Relaxed structures: TiO2

The amount of In in strained TiO2 was varied, by putting it in place of one Ti atom in cells of 24 and 12 atoms. In each cell the atoms and the lattice normal to the strained plane relaxed.

TiO2 (P42/mnm), under +1.2% of biaxial strain in the (001) plane, relaxed in rSCAN (VASP):
{"group": "P4_2/mnm", "cell": {"a": 4.649, "c": 2.939}, "sites": [["O", "4f", 0.1951, 0.8049, 0.5], ["Ti", "2a", 0, 0, 0]]}

In substituting for Ti in TiO2 (P42/mnm), under +1.2% of biaxial strain in the (001) plane, 12.5% In, relaxed in PBEsol (VASP):
{"group": "Immm", "cell": {"a": 6.575, "b": 6.575, "c": 11.928}, "sites": [["In", "2b", 0, 0.5, 0.5], ["O", "4e", 0.1844, 0, 0], ["O", "4f", 0.1936, 0, 0.5], ["O", "8l", 0, 0.2922, 0.3601], ["O", "8l", 0, 0.305, 0.1224], ["O", "8m", 0.1972, 0, 0.248], ["Ti", "2d", 0, 0.5, 0], ["Ti", "4i", 0, 0, 0.1242], ["Ti", "4i", 0, 0, 0.3739], ["Ti", "4j", 0, 0.5, 0.2467]]}

In substituting for Ti in TiO2 (P42/mnm), under +1.2% of biaxial strain in the (001) plane, 12.5% In, relaxed in rSCAN (VASP):
{"group": "Immm", "cell": {"a": 6.575, "b": 6.575, "c": 11.992}, "sites": [["In", "2b", 0, 0.5, 0.5], ["O", "4e", 0.1846, 0, 0], ["O", "4f", 0.1937, 0, 0.5], ["O", "8l", 0, 0.293, 0.361], ["O", "8l", 0, 0.3052, 0.1227], ["O", "8m", 0.1969, 0, 0.248], ["Ti", "2d", 0, 0.5, 0], ["Ti", "4i", 0, 0, 0.1239], ["Ti", "4i", 0, 0, 0.3736], ["Ti", "4j", 0, 0.5, 0.2469]]}

In substituting for Ti in TiO2 (P42/mnm), under +1.2% of biaxial strain in the (001) plane, 12.5% In, relaxed in LDA (SIESTA):
{"group": "Immm", "cell": {"a": 6.575, "b": 6.575, "c": 11.806}, "sites": [["In", "2b", 0, 0.5, 0.5], ["O", "4e", 0.1841, 0, 0], ["O", "4f", 0.1934, 0, 0.5], ["O", "8l", 0, 0.2916, 0.3596], ["O", "8l", 0, 0.3051, 0.1223], ["O", "8m", 0.1972, 0, 0.248], ["Ti", "2d", 0, 0.5, 0], ["Ti", "4i", 0, 0, 0.1243], ["Ti", "4i", 0, 0, 0.374], ["Ti", "4j", 0, 0.5, 0.2465]]}
